Relaxed structures: TiSn3S8

In TiSn3S8, one S atom in 16 (next to 2 Sn and 1 Ti) was replaced by P or As. All runs used one cell of 24 atoms, in which the atoms and the lattice relaxed.

P substituting for S (next to 2 Sn and 1 Ti) in TiSn3S8 (R-3m), 1 in 16, spin-polarized, relaxed in PBEsol (VASP):
24
Lattice="-3.6353 6.3584 -0.0711 3.6889 6.3893 0 3.5595 2.2045 -11.5732" pbc="T T T"
Sn 1.86 5.311 -11.555
Sn 3.708 8.512 -11.555
Sn 1.861 11.704 -11.613
S 1.923 7.409 -10.118
S 3.61 10.695 -10.103
S 3.674 4.337 -9.993
S 5.459 7.428 -9.993
Ti 3.747 6.356 -8.725
S 1.876 5.432 -7.344
S 3.611 8.438 -7.344
S -0.075 8.563 -7.314
S 1.777 11.753 -7.335
Sn 1.763 7.502 -5.851
Sn 3.588 4.331 -5.806
Sn 5.421 7.506 -5.806
S 1.688 3.285 -4.346
S 3.572 6.457 -4.332
S -0.079 6.572 -4.321
S 1.647 9.562 -4.321
Ti -0.293 8.688 -3.071
S -1.685 7.444 -1.58
P 1.632 7.577 -1.621
S 0.089 10.515 -1.58
S 0.141 4.178 -1.43

As substituting for S (next to 2 Sn and 1 Ti) in TiSn3S8 (R-3m), 1 in 16, spin-polarized, relaxed in PBEsol (VASP):
24
Lattice="-3.5936 6.3432 -0.0684 3.6966 6.4027 0 3.5558 2.2155 -11.6371" pbc="T T T"
Sn 1.896 11.711 -11.654
Sn 1.876 5.297 -11.609
Sn 3.744 8.532 -11.609
S 1.934 7.421 -10.196
S 3.635 10.707 -10.144
S 3.688 4.347 -10.013
S 5.473 7.438 -10.013
Ti 3.731 6.383 -8.792
S 1.874 5.454 -7.378
S 3.607 8.455 -7.378
S 1.814 11.758 -7.376
S -0.047 8.564 -7.346
Sn 3.59 4.355 -5.858
Sn 1.778 7.51 -5.876
Sn 5.417 7.519 -5.858
S 1.67 3.304 -4.391
S 3.583 6.468 -4.355
S -0.064 6.592 -4.331
S 1.653 9.565 -4.331
Ti -0.301 8.71 -3.112
As 1.853 7.467 -1.689
S -1.643 7.45 -1.578
S 0.12 10.503 -1.578
S 0.158 4.177 -1.42
